Relaxed structures: Ba3TaTi2O9

A uniaxial stress strained Ba3TaTi2O9 along [100]. Positive strain is tensile. The atoms and the rest of the lattice relaxed, so that the only stress is the imposed one.

Ba3TaTi2O9 (P4/mmm), -1.5% uniaxial strain along [100], spin-polarized, relaxed in PBE (VASP):
{"group": "Pmmm", "cell": {"a": 4.006, "b": 4.081, "c": 12.358}, "sites": [["Ba", "1h", 0.5, 0.5, 0.5], ["Ba", "2t", 0.5, 0.5, 0.1787], ["O", "1b", 0.5, 0, 0], ["O", "1c", 0, 0, 0.5], ["O", "1e", 0, 0.5, 0], ["O", "2q", 0, 0, 0.1623], ["O", "2r", 0, 0.5, 0.3345], ["O", "2s", 0.5, 0, 0.3341], ["Ta", "1a", 0, 0, 0], ["Ti", "2q", 0, 0, 0.3401]]}

Ba3TaTi2O9 (P4/mmm), -3% uniaxial strain along [100], spin-polarized, relaxed in PBE (VASP):
{"group": "Pmmm", "cell": {"a": 3.945, "b": 4.097, "c": 12.417}, "sites": [["Ba", "1h", 0.5, 0.5, 0.5], ["Ba", "2t", 0.5, 0.5, 0.1788], ["O", "1b", 0.5, 0, 0], ["O", "1c", 0, 0, 0.5], ["O", "1e", 0, 0.5, 0], ["O", "2q", 0, 0, 0.1619], ["O", "2r", 0, 0.5, 0.3349], ["O", "2s", 0.5, 0, 0.3338], ["Ta", "1a", 0, 0, 0], ["Ti", "2q", 0, 0, 0.3404]]}

Ba3TaTi2O9 (P4/mmm), -4.5% uniaxial strain along [100], spin-polarized, relaxed in PBE (VASP):
{"group": "Pmmm", "cell": {"a": 3.884, "b": 4.114, "c": 12.48}, "sites": [["Ba", "1h", 0.5, 0.5, 0.5], ["Ba", "2t", 0.5, 0.5, 0.1787], ["O", "1b", 0.5, 0, 0], ["O", "1c", 0, 0, 0.5], ["O", "1e", 0, 0.5, 0], ["O", "2q", 0, 0, 0.1616], ["O", "2r", 0, 0.5, 0.3353], ["O", "2s", 0.5, 0, 0.3335], ["Ta", "1a", 0, 0, 0], ["Ti", "2q", 0, 0, 0.3407]]}

Ba3TaTi2O9 (P4/mmm), -4.5% uniaxial strain along [100], other dimensions held, spin-polarized, relaxed in PBE (VASP):
{"group": "Pmmm", "cell": {"a": 3.884, "b": 4.067, "c": 12.301}, "sites": [["Ba", "1h", 0.5, 0.5, 0.5], ["Ba", "2t", 0.5, 0.5, 0.1783], ["O", "1b", 0.5, 0, 0], ["O", "1c", 0, 0, 0.5], ["O", "1e", 0, 0.5, 0], ["O", "2q", 0, 0, 0.1633], ["O", "2r", 0, 0.5, 0.3347], ["O", "2s", 0.5, 0, 0.3334], ["Ta", "1a", 0, 0, 0], ["Ti", "2q", 0, 0, 0.3395]]}
